Computed properties of Ti2NiPtGe2Si2 (Pm)

Ti2NiPtGe2Si2 was derived from TiNiGeSi (Pm; itself made from NiSi by substitution) by making a 1 + 1 superlattice of Ni and Pt (100) planes (on the ordered crystal's own axes).

Method
PBEsol: plane-wave DFT (VASP), gave the structure
SevenNet-0: machine-learned potential, relaxed for itself
r2SCAN: meta-GGA DFT (VASP), at the PBEsol geometry

Computing times, on virtual CPUs of a shared Intel Xeon server
Method | k-points | One run
PBEsol (VASP) | 13×6×6 | 2.1 min on 4 CPUs
r2SCAN (VASP) | 13×6×6 | 7.3 min on 6 CPUs
SevenNet-0 | n/a | under 1 s on 1 CPU
One run is the wall time to compute the 8-atom cell from scratch, at fixed geometry with those k-points, plus any analysis of its bands, orbitals and charges, which differs between methods.

The properties listed below are for a state with no moment on Ni. The density of states is a broadened average over interpolated bands, and can be 20% or more from the value at the Fermi level itself. The k-mesh alone can make changes of about 3% in the density of states, so its trend here is hardly resolved.

Structure
data_Ti2NiPtGe2Si2
_symmetry_space_group_name_H-M 'Pm'
_symmetry_Int_Tables_number 6
_cell_length_a 6.063
_cell_length_b 2.977
_cell_length_c 6.544
_cell_angle_alpha 90
_cell_angle_beta 91.41
_cell_angle_gamma 90
loop_
_atom_site_label
_atom_site_fract_x
_atom_site_fract_y
_atom_site_fract_z
Si1 0.6927 0.5 0.9427
Si2 0.3236 0 0.0157
Ti1 0.4824 0.5 0.3077
Ti2 0.0244 0.5 0.1839
Pt1 0.5088 0 0.6887
Ni1 0.9811 0 0.8302
Ge1 0.1675 0.5 0.5856
Ge2 0.8194 0 0.4454

Properties
Property | PBEsol | SevenNet-0 | r2SCAN
Formation energy (eV/atom) | −0.499 | −0.499 | n/a
Volume per atom (Å³) | 14.76 | 15.63 | n/a
Bulk modulus (GPa) | n/a | 128 | n/a
Density of states within 0.4 eV of E_F (states/eV per atom) | 0.58 | n/a | 0.53

It has no band gap in PBEsol.

Stability
At 0 K, SevenNet-0 finds no imaginary vibration in a supercell of 16 atoms.